Relaxed structures: YAuSi

One point defect at a time was put into YAuSi: Si vacancy (next to 6 Au and 3 Y); Y vacancy. The perfect cell has 27 atoms. Its lattice was held, and the atoms relaxed.

YAuSi (P31m), relaxed in r2SCAN:
{"group": "P31m", "cell": {"a": 6.994, "c": 4.164}, "sites": [["Au", "3c", 0, 0.2626, 0.5], ["Si", "1a", 0, 0, 0.9999], ["Si", "2b", "1/3", "2/3", 0.5001], ["Y", "3c", 0, 0.5872, 0.0001]]}

YAuSi (P31m), relaxed in PBEsol:
{"group": "P31m", "cell": {"a": 6.91, "c": 4.134}, "sites": [["Au", "3c", 0, 0.2587, 0.4999], ["Si", "1a", 0, 0, 0.9996], ["Si", "2b", "1/3", "2/3", 0.5001], ["Y", "3c", 0, 0.5852, 0.0002]]}

A neutral Si vacancy (next to 6 Au and 3 Y) in YAuSi (P31m), 27-atom cell, relaxed in r2SCAN:
{"group": "R3m", "cell": {"a": 12.114, "c": 12.492}, "sites": [["Au", "9b", 0.0839, 0.1678, 0.1699], ["Au", "9b", 0.0866, 0.1733, 0.823], ["Au", "9b", 0.0907, 0.1814, 0.5065], ["Si", "3a", 0, 0, 0.3359], ["Si", "3a", 0, 0, 0.6645], ["Si", "18c", 0.0004, 0.3364, 0.5001], ["Y", "9b", 0.1949, 0.3899, 0.3321], ["Y", "9b", 0.1952, 0.3905, 0.0035], ["Y", "9b", 0.2092, 0.4184, 0.6649]]}

A neutral Si vacancy (next to 6 Au and 3 Y) in YAuSi (P31m), 27-atom cell, relaxed in PBEsol:
{"group": "R3m", "cell": {"a": 11.969, "c": 12.401}, "sites": [["Au", "9b", 0.0832, 0.1664, 0.1706], ["Au", "9b", 0.0855, 0.171, 0.8228], ["Au", "9b", 0.0892, 0.1784, 0.5058], ["Si", "3a", 0, 0, 0.3379], ["Si", "3a", 0, 0, 0.6639], ["Si", "18c", 0.0003, 0.3363, 0.5], ["Y", "9b", 0.1945, 0.389, 0.332], ["Y", "9b", 0.1949, 0.3898, 0.0034], ["Y", "9b", 0.2087, 0.4175, 0.6648]]}

A neutral Y vacancy in YAuSi (P31m), 27-atom cell, relaxed in r2SCAN:
26
Lattice="6.9943 0 4.1641 -3.4971 6.0572 4.1641 -3.4971 -6.0572 4.1641" pbc="T T T"
Y -1.458 -2.599 4.175
Si -0.051 0 4.181
Y 2.859 0 4.169
Y -1.458 2.599 4.175
Au -2.588 -4.521 6.234
Si -0.012 -4.068 6.24
Si 3.488 -2.037 6.242
Si 3.488 2.037 6.242
Si -0.012 4.068 6.24
Au -2.588 4.521 6.234
Si -3.507 -2.003 6.258
Au 0.908 -1.594 6.289
Au -1.902 0 6.252
Au 5.175 0 6.297
Au 0.908 1.594 6.289
Si -3.507 2.003 6.258
Y 2.067 -3.639 8.325
Y -1.485 -2.469 8.315
Si -6.61 0 8.336
Si 0.001 0 8.331
Y 2.898 0 8.331
Y -1.485 2.469 8.315
Y 2.067 3.639 8.325
Au -1.924 0 10.305
Au 0.913 -1.555 10.391
Au 0.913 1.555 10.391

A neutral Y vacancy in YAuSi (P31m), 27-atom cell, relaxed in PBEsol:
26
Lattice="6.9103 0 4.1337 -3.4551 5.9845 4.1337 -3.4551 -5.9845 4.1337" pbc="T T T"
Y -1.45 -2.565 4.147
Y 2.839 0 4.143
Y -1.45 2.565 4.147
Si -0.044 0 4.161
Au -2.571 -4.475 6.199
Si -0.01 -4.033 6.184
Si -3.471 -1.967 6.223
Si 3.446 -2.012 6.196
Au 0.883 -1.559 6.231
Au -1.844 0 6.203
Au 5.14 0 6.239
Au 0.883 1.559 6.231
Si -3.471 1.967 6.223
Si 3.446 2.012 6.196
Si -0.01 4.033 6.184
Au -2.571 4.475 6.199
Y 2.036 -3.578 8.266
Y -1.469 -2.451 8.252
Si -6.558 0 8.267
Si -0.004 0 8.254
Y 2.871 0 8.26
Y -1.469 2.451 8.252
Y 2.036 3.578 8.266
Au 0.889 -1.519 10.306
Au -1.833 0 10.278
Au 0.889 1.519 10.306
